Crystal record: Sr2NiCuSb2 (P-6m2)

Sr2NiCuSb2 was built from Sr2NiCuP2 (P-6m2) by replacing P by Sb.

Method
The geometry is from r2SCAN (our DFT code, 500 eV cutoff) under symmetry constraints. Values from the hybrid HSE06 (our DFT code) follow a separate relaxation.

Computing times, on virtual CPUs of a shared AMD EPYC server
Method | k-points | One run
r2SCAN (our DFT code) | 11×11×4 | 51 s on 1 CPU
r2SCAN+rVV10 (our DFT code) | 11×11×4 | 74 s on 2 CPUs
HSE06 (our DFT code) | 9×9×3 | 51 s on 6 CPUs
HISS (our DFT code) | 9×9×3 | 50 s on 6 CPUs
PBEsol+DMFT (w2dynamics) | 10×10×4 | not given
One run is the wall time to compute the 6-atom cell from scratch, at fixed geometry with those k-points, plus any analysis of its bands, orbitals and charges, which differs between methods. DMFT's k-points and times are for primitive cells, which can have fewer atoms, and one run covers its bands and all the iterations of its loop.

The properties listed below are for a state with no moment on Ni. The plasma energy is the unscreened one, from the bands' slopes on the Fermi surface, which was sampled on a fine grid of its own, and not on the k-mesh. It is not the plasmon's energy, which is shifted by transitions between bands. Among metals that have been measured, Drude fits to optical data mostly come within 10% of such values for simple and noble metals. They are up to about 40% lower for transition metals and their compounds, and lower still for strongly correlated ones. The mean over directions is a root mean square, and can be far from the value in any one direction: here the values in the basal plane and along c differ by a factor of up to 7.0. In so anisotropic a metal, the value for the direction that conducts least is rough, and can be off twofold or more. The resistivity is only the part that phonons cause in a perfect, ordered crystal, by the Boltzmann equation with harmonic phonons and no thermal expansion. In tests, half of 74 compounds measured 1.1 to 2 times r2SCAN's value, or 1.2 to 2.1 times PBEsol's, in part from their defects. A quarter measured more, carbides often several times as much, and a few about a third less than was computed. The mean over directions is the inverse of the mean conductivity, and is near a polycrystal's value. HSE06 tends to make a metal's bands too wide and its moments too large, so a GGA is often nearer to measurement.

Structure
data_Sr2NiCuSb2
_symmetry_space_group_name_H-M 'P-6m2'
_symmetry_Int_Tables_number 187
_cell_length_a 4.404
_cell_length_b 4.404
_cell_length_c 9.197
_cell_angle_alpha 90
_cell_angle_beta 90
_cell_angle_gamma 120
loop_
_atom_site_label
_atom_site_fract_x
_atom_site_fract_y
_atom_site_fract_z
Sb1 0.3333 0.6667 0.5
Sb2 0.6667 0.3333 0
Ni1 0.3333 0.6667 0
Cu1 0.6667 0.3333 0.5
Sr1 0 0 0.2466

Properties
Property | r2SCAN | HSE06
Formation energy (eV/atom) | −0.777 | −0.781
Volume per atom (Å³) | 25.75 | 25.85
Resistivity from phonons at 300 K (mean over directions), in μΩ cm | 25.6 | n/a
Drude plasma energy (mean over directions), in eV | 3.15 | n/a

It has no band gap in r2SCAN. It has none in HSE06 or HISS either. GAM in the program VASP disagrees on the formation energy, giving −0.321 eV/atom. Local-orbital LDA in the program SIESTA disagrees on the volume per atom, giving 23.76 Å³. Dynamical mean-field theory (PBEsol+DMFT in w2dynamics; U = 8.5 eV and J = 0.93 eV on Ni d; a static U of 2 eV on Sb p) describes the paramagnet at 600 K. Such results depend on U and J, and some true Mott insulators stay metals. The paramagnet is a Fermi liquid. It has a mass enhancement of 1.8 and no large unscreened d moment.

Stability
At 0 K, r2SCAN finds no imaginary vibration in a supercell of 192 atoms.